Relaxed structures: InGaAlP3

In InGaAlP3, every P atom was replaced by N, As or Sb. Each began in the structure of InGaAlP3, and the atoms and the lattice relaxed within its symmetry.

InGaAlP3 (P3m1), relaxed in PBE+D3 (Quantum ESPRESSO):
{"group": "P3m1", "cell": {"a": 3.972, "c": 9.751}, "sites": [["Al", "1b", "1/3", "2/3", 0.3272], ["Ga", "1a", 0, 0, 0.0069], ["In", "1c", "2/3", "1/3", 0.6646], ["P", "1a", 0, 0, 0.7649], ["P", "1b", "1/3", "2/3", 0.0841], ["P", "1c", "2/3", "1/3", 0.4023]]}

InGaAlP3 (P3m1), relaxed in PW91 (SIESTA):
{"group": "P3m1", "cell": {"a": 4.021, "c": 9.867}, "sites": [["Al", "1b", "1/3", "2/3", 0.3274], ["Ga", "1a", 0, 0, 0.0068], ["In", "1c", "2/3", "1/3", 0.6647], ["P", "1a", 0, 0, 0.7645], ["P", "1b", "1/3", "2/3", 0.0846], ["P", "1c", "2/3", "1/3", 0.4021]]}

InGaAlN3 (P3m1), relaxed in PBE (VASP):
{"group": "P3m1", "cell": {"a": 3.293, "c": 8.146}, "sites": [["Al", "1b", "1/3", "2/3", 0.3228], ["Ga", "1a", 0, 0, 0.0104], ["In", "1c", "2/3", "1/3", 0.6623], ["N", "1a", 0, 0, 0.7727], ["N", "1b", "1/3", "2/3", 0.0903], ["N", "1c", "2/3", "1/3", 0.3915]]}

InGaAlN3 (P3m1), relaxed in PW91 (SIESTA):
{"group": "P3m1", "cell": {"a": 3.304, "c": 8.176}, "sites": [["Al", "1b", "1/3", "2/3", 0.323], ["Ga", "1a", 0, 0, 0.0109], ["In", "1c", "2/3", "1/3", 0.6619], ["N", "1a", 0, 0, 0.7727], ["N", "1b", "1/3", "2/3", 0.0904], ["N", "1c", "2/3", "1/3", 0.3911]]}

InGaAlAs3 (P3m1), relaxed in PBE (VASP):
{"group": "P3m1", "cell": {"a": 4.166, "c": 10.218}, "sites": [["Al", "1b", "1/3", "2/3", 0.3277], ["As", "1a", 0, 0, 0.7638], ["As", "1b", "1/3", "2/3", 0.0843], ["As", "1c", "2/3", "1/3", 0.4028], ["Ga", "1a", 0, 0, 0.0067], ["In", "1c", "2/3", "1/3", 0.6647]]}

InGaAlAs3 (P3m1), relaxed in PW91 (SIESTA):
{"group": "P3m1", "cell": {"a": 4.186, "c": 10.266}, "sites": [["Al", "1b", "1/3", "2/3", 0.3279], ["As", "1a", 0, 0, 0.7635], ["As", "1b", "1/3", "2/3", 0.0847], ["As", "1c", "2/3", "1/3", 0.4027], ["Ga", "1a", 0, 0, 0.0067], ["In", "1c", "2/3", "1/3", 0.6645]]}

InGaAlSb3 (P3m1), relaxed in PBE (VASP):
{"group": "P3m1", "cell": {"a": 4.5, "c": 11.026}, "sites": [["Al", "1b", "1/3", "2/3", 0.3284], ["Ga", "1a", 0, 0, 0.0057], ["In", "1c", "2/3", "1/3", 0.6653], ["Sb", "1a", 0, 0, 0.762], ["Sb", "1b", "1/3", "2/3", 0.0832], ["Sb", "1c", "2/3", "1/3", 0.4053]]}

InGaAlSb3 (P3m1), relaxed in PBE+D3 (Quantum ESPRESSO):
{"group": "P3m1", "cell": {"a": 4.463, "c": 10.935}, "sites": [["Al", "1b", "1/3", "2/3", 0.3284], ["Ga", "1a", 0, 0, 0.0058], ["In", "1c", "2/3", "1/3", 0.6651], ["Sb", "1a", 0, 0, 0.7621], ["Sb", "1b", "1/3", "2/3", 0.0831], ["Sb", "1c", "2/3", "1/3", 0.4054]]}

InGaAlSb3 (P3m1), relaxed in PW91 (SIESTA):
{"group": "P3m1", "cell": {"a": 4.515, "c": 11.067}, "sites": [["Al", "1b", "1/3", "2/3", 0.3286], ["Ga", "1a", 0, 0, 0.0058], ["In", "1c", "2/3", "1/3", 0.665], ["Sb", "1a", 0, 0, 0.7619], ["Sb", "1b", "1/3", "2/3", 0.0835], ["Sb", "1c", "2/3", "1/3", 0.4052]]}

InGaAlAs3 (P3m1), held on the lattice of InGaAlP3, relaxed in PBE (VASP):
{"group": "P3m1", "cell": {"a": 3.998, "c": 9.811}, "sites": [["Al", "1b", "1/3", "2/3", 0.3283], ["As", "1a", 0, 0, 0.7652], ["As", "1b", "1/3", "2/3", 0.0842], ["As", "1c", "2/3", "1/3", 0.4015], ["Ga", "1a", 0, 0, 0.008], ["In", "1c", "2/3", "1/3", 0.6628]]}

InGaAlAs3 (P3m1), held on the lattice of InGaAlP3, relaxed in r2SCAN (VASP):
{"group": "P3m1", "cell": {"a": 3.965, "c": 9.73}, "sites": [["Al", "1b", "1/3", "2/3", 0.3281], ["As", "1a", 0, 0, 0.7655], ["As", "1b", "1/3", "2/3", 0.0838], ["As", "1c", "2/3", "1/3", 0.4018], ["Ga", "1a", 0, 0, 0.0076], ["In", "1c", "2/3", "1/3", 0.6632]]}

InGaAlAs3 (P3m1), held on the lattice of InGaAlP3, relaxed in PW91 (SIESTA):
{"group": "P3m1", "cell": {"a": 4.021, "c": 9.868}, "sites": [["Al", "1b", "1/3", "2/3", 0.3285], ["As", "1a", 0, 0, 0.7648], ["As", "1b", "1/3", "2/3", 0.0846], ["As", "1c", "2/3", "1/3", 0.4014], ["Ga", "1a", 0, 0, 0.0079], ["In", "1c", "2/3", "1/3", 0.6627]]}
